Relaxed structures: InSb

In InSb, one In atom in 18 was replaced by As or Pd. All runs used one cell of 36 atoms, in which the atoms and the lattice relaxed.

InSb (P3m1), relaxed in SOGGA (VASP):
{"group": "P3m1", "cell": {"a": 4.585, "c": 7.547}, "sites": [["In", "1b", "1/3", "2/3", 0.9999], ["In", "1c", "2/3", "1/3", 0.5001], ["Sb", "1b", "1/3", "2/3", 0.6262], ["Sb", "1c", "2/3", "1/3", 0.1264]]}

InSb (P3m1), relaxed in r2SCANh (VASP):
{"group": "P3m1", "cell": {"a": 4.603, "c": 7.564}, "sites": [["In", "1b", "1/3", "2/3", 0.0001], ["In", "1c", "2/3", "1/3", 0.5002], ["Sb", "1b", "1/3", "2/3", 0.6261], ["Sb", "1c", "2/3", "1/3", 0.1262]]}

As substituting for In in InSb (P3m1), 1 in 18, spin-polarized, relaxed in r2SCAN (VASP):
{"group": "R3m", "cell": {"a": 13.873, "c": 22.827}, "sites": [["As", "3a", 0, 0, 0.8884], ["In", "3a", 0, 0, 0.2222], ["In", "3a", 0, 0, 0.5554], ["In", "9b", 0.222, 0.111, 0.7222], ["In", "9b", 0.222, 0.111, 0.3891], ["In", "9b", 0.2222, 0.4444, 0.7217], ["In", "18c", 0.0005, 0.3334, 0.889], ["Sb", "3a", 0, 0, 0.0128], ["Sb", "3a", 0, 0, 0.3468], ["Sb", "3a", 0, 0, 0.68], ["Sb", "9b", 0.2208, 0.1104, 0.847], ["Sb", "9b", 0.2218, 0.1109, 0.1798], ["Sb", "9b", 0.2222, 0.4444, 0.1803], ["Sb", "18c", 0.0002, 0.3334, 0.0137]]}

As substituting for In in InSb (P3m1), 1 in 18, spin-polarized, relaxed in PBEsol (VASP):
{"group": "R3m", "cell": {"a": 13.84, "c": 22.566}, "sites": [["As", "3a", 0, 0, 0.8869], ["In", "3a", 0, 0, 0.2216], ["In", "3a", 0, 0, 0.5566], ["In", "9b", 0.2214, 0.1107, 0.3889], ["In", "9b", 0.2217, 0.1108, 0.7234], ["In", "9b", 0.2219, 0.4438, 0.7193], ["In", "18c", 0.0003, 0.3314, 0.2222], ["Sb", "3a", 0, 0, 0.0105], ["Sb", "3a", 0, 0, 0.3468], ["Sb", "3a", 0, 0, 0.6817], ["Sb", "9b", 0.2209, 0.1105, 0.1785], ["Sb", "9b", 0.2214, 0.1107, 0.5141], ["Sb", "9b", 0.2221, 0.4443, 0.5159], ["Sb", "18c", 0.0008, 0.3349, 0.0142]]}

As substituting for In in InSb (P3m1), 1 in 18, spin-polarized, relaxed in SOGGA (VASP):
{"group": "R3m", "cell": {"a": 13.793, "c": 22.442}, "sites": [["As", "3a", 0, 0, 0.8863], ["In", "3a", 0, 0, 0.2213], ["In", "3a", 0, 0, 0.5572], ["In", "9b", 0.2213, 0.1106, 0.3889], ["In", "9b", 0.2218, 0.1109, 0.7239], ["In", "9b", 0.2219, 0.4439, 0.7185], ["In", "18c", 0.0005, 0.331, 0.2222], ["Sb", "3a", 0, 0, 0.0095], ["Sb", "3a", 0, 0, 0.3466], ["Sb", "3a", 0, 0, 0.6825], ["Sb", "9b", 0.2207, 0.1104, 0.178], ["Sb", "9b", 0.221, 0.1105, 0.5142], ["Sb", "9b", 0.2219, 0.4438, 0.5165], ["Sb", "18c", 0.0009, 0.3353, 0.0143]]}

As substituting for In in InSb (P3m1), 1 in 18, spin-polarized, relaxed in HSE06 (VASP):
{"group": "R3m", "cell": {"a": 13.854, "c": 22.721}, "sites": [["As", "3a", 0, 0, 0.8881], ["In", "3a", 0, 0, 0.2219], ["In", "3a", 0, 0, 0.5555], ["In", "9b", 0.2219, 0.111, 0.389], ["In", "9b", 0.2219, 0.111, 0.7224], ["In", "9b", 0.2221, 0.4443, 0.7213], ["In", "18c", 0.0006, 0.3337, 0.8889], ["Sb", "3a", 0, 0, 0.0124], ["Sb", "3a", 0, 0, 0.3469], ["Sb", "3a", 0, 0, 0.6803], ["Sb", "9b", 0.2209, 0.1104, 0.8476], ["Sb", "9b", 0.2217, 0.1108, 0.1797], ["Sb", "9b", 0.2222, 0.1111, 0.5137], ["Sb", "18c", 0.0001, 0.3331, 0.3471]]}

As substituting for In in InSb (P3m1), 1 in 18, spin-polarized, relaxed in r2SCANh (VASP):
{"group": "R3m", "cell": {"a": 13.812, "c": 22.681}, "sites": [["As", "3a", 0, 0, 0.8881], ["In", "3a", 0, 0, 0.2221], ["In", "3a", 0, 0, 0.5556], ["In", "9b", 0.222, 0.111, 0.389], ["In", "9b", 0.2221, 0.1111, 0.7225], ["In", "9b", 0.2222, 0.4444, 0.7215], ["In", "18c", 0.0005, 0.3336, 0.8889], ["Sb", "3a", 0, 0, 0.0125], ["Sb", "3a", 0, 0, 0.3469], ["Sb", "3a", 0, 0, 0.6803], ["Sb", "9b", 0.2215, 0.1107, 0.8473], ["Sb", "9b", 0.2218, 0.1109, 0.1797], ["Sb", "9b", 0.2222, 0.1111, 0.5137], ["Sb", "18c", 0.0001, 0.3331, 0.347]]}

Pd substituting for In in InSb (P3m1), 1 in 18, relaxed in r2SCAN (VASP):
{"group": "R3m", "cell": {"a": 13.746, "c": 22.861}, "sites": [["In", "3a", 0, 0, 0.224], ["In", "3a", 0, 0, 0.5543], ["In", "9b", 0.2159, 0.108, 0.0563], ["In", "9b", 0.2213, 0.1106, 0.7234], ["In", "9b", 0.2216, 0.4431, 0.0552], ["In", "18c", 0.0052, 0.3373, 0.5557], ["Pd", "3a", 0, 0, 0.89], ["Sb", "3a", 0, 0, 0.0049], ["Sb", "3a", 0, 0, 0.3475], ["Sb", "3a", 0, 0, 0.6785], ["Sb", "9b", 0.2028, 0.1014, 0.8477], ["Sb", "9b", 0.2217, 0.4435, 0.1797], ["Sb", "9b", 0.2221, 0.4443, 0.8473], ["Sb", "18c", 0.0017, 0.3337, 0.6801]]}

Pd substituting for In in InSb (P3m1), 1 in 18, relaxed in PBEsol (VASP):
{"group": "R3m", "cell": {"a": 13.658, "c": 22.723}, "sites": [["In", "3a", 0, 0, 0.2243], ["In", "3a", 0, 0, 0.5544], ["In", "9b", 0.2153, 0.1077, 0.0566], ["In", "9b", 0.2214, 0.4428, 0.0551], ["In", "9b", 0.2216, 0.1108, 0.7235], ["In", "18c", 0.0057, 0.3373, 0.5555], ["Pd", "3a", 0, 0, 0.8902], ["Sb", "3a", 0, 0, 0.0043], ["Sb", "3a", 0, 0, 0.3478], ["Sb", "3a", 0, 0, 0.6786], ["Sb", "9b", 0.2018, 0.1009, 0.8477], ["Sb", "9b", 0.2217, 0.4434, 0.1796], ["Sb", "9b", 0.2221, 0.4441, 0.8475], ["Sb", "18c", 0.0021, 0.3338, 0.68]]}

Pd substituting for In in InSb (P3m1), 1 in 18, relaxed in SOGGA (VASP):
{"group": "R3m", "cell": {"a": 13.607, "c": 22.623}, "sites": [["In", "3a", 0, 0, 0.2243], ["In", "3a", 0, 0, 0.5541], ["In", "9b", 0.2152, 0.1076, 0.0568], ["In", "9b", 0.2213, 0.4427, 0.055], ["In", "9b", 0.2216, 0.1108, 0.7234], ["In", "18c", 0.0061, 0.3373, 0.5555], ["Pd", "3a", 0, 0, 0.8903], ["Sb", "3a", 0, 0, 0.0042], ["Sb", "3a", 0, 0, 0.3478], ["Sb", "3a", 0, 0, 0.6784], ["Sb", "9b", 0.2016, 0.1008, 0.8476], ["Sb", "9b", 0.2216, 0.4432, 0.1795], ["Sb", "9b", 0.222, 0.444, 0.8477], ["Sb", "18c", 0.0023, 0.3339, 0.68]]}

Pd substituting for In in InSb (P3m1), 1 in 18, relaxed in HSE06 (VASP):
{"group": "R3m", "cell": {"a": 13.716, "c": 22.762}, "sites": [["In", "3a", 0, 0, 0.2237], ["In", "3a", 0, 0, 0.5539], ["In", "9b", 0.2161, 0.108, 0.0567], ["In", "9b", 0.2209, 0.1104, 0.723], ["In", "9b", 0.2215, 0.4431, 0.0549], ["In", "18c", 0.0054, 0.3375, 0.5557], ["Pd", "3a", 0, 0, 0.8909], ["Sb", "3a", 0, 0, 0.006], ["Sb", "3a", 0, 0, 0.3474], ["Sb", "3a", 0, 0, 0.678], ["Sb", "9b", 0.202, 0.101, 0.8472], ["Sb", "9b", 0.2217, 0.4434, 0.1795], ["Sb", "9b", 0.222, 0.4439, 0.8476], ["Sb", "18c", 0.002, 0.3337, 0.6802]]}
